Crystal record: TiV2RuN4 (P-3m1)

This crystal was derived from TiMo2RuN4 (P-3m1; itself made from MoN by substitution) by replacing Mo by V.

We optimised the atoms and lattice with plane-wave r2SCAN in our DFT code, keeping the symmetry. For comparison we relaxed it with the hybrid HSE06 (our DFT code).

Computing times, on virtual CPUs of a shared Intel Xeon server
Method | k-points | One run
r2SCAN (our DFT code) | 15×15×4 | 55 s on 1 CPU
r2SCAN-L (VASP) | 15×15×4 | not given
r2SCAN+SOC (our DFT code) | 15×15×4 | 2.9 min on 1 CPU
HSE06 (our DFT code) | 12×12×3 | 53 s on 4 CPUs
One run is the wall time to compute the 8-atom cell from scratch, at fixed geometry with those k-points, plus any analysis of its bands, orbitals and charges, which differs between methods.

The resistivity is only the part that phonons cause in a perfect, ordered crystal, by the Boltzmann equation with harmonic phonons and no thermal expansion. In tests, half of 74 compounds measured 1.1 to 2 times r2SCAN's value, or 1.2 to 2.1 times PBEsol's, in part from their defects. A quarter measured more, carbides often several times as much, and a few about a third less than was computed. With a mean free path under about 3 nm a real metal's resistivity begins to saturate. That is left out, and may be why PBEsol puts titanium's and vanadium's about 25% high. Vanadium's is 60% high in r2SCAN, which makes its coupling too strong. The mean over directions is the inverse of the mean conductivity, and is near a polycrystal's value. HSE06 tends to make a metal's bands too wide and its moments too large, so a GGA is often nearer to measurement.

Property | Method and value
Formation energy (eV/atom) | r2SCAN gives −0.931, HSE06 gives −0.851
Volume per atom (Å³) | r2SCAN gives 9.10, HSE06 gives 8.90
Resistivity from phonons at 300 K (mean over directions), in μΩ cm | r2SCAN gives 43.3

It has no band gap in r2SCAN, and the states at the Fermi level are mainly Ru d, Ti d and V d. It has none in HSE06 either.

At 0 K, r2SCAN finds no imaginary vibration in a supercell of 400 atoms, though the machine-learned potential SevenNet-0 finds it unstable, with imaginary vibration at the zone centre (down to 172i cm⁻¹).

The crystal is trigonal (P-3m1). Its primitive cell in extended XYZ format, in Å:
8
Lattice="2.8144 0 0 -1.4072 2.4373 0 0 0 10.6095" pbc="T T T"
N 0 1.625 3.945
N 1.407 0.812 6.664
N 1.407 0.812 9.176
N 0 1.625 1.433
Ti 0 0 5.305
V 0 0 2.635
V 0 0 7.974
Ru 0 0 0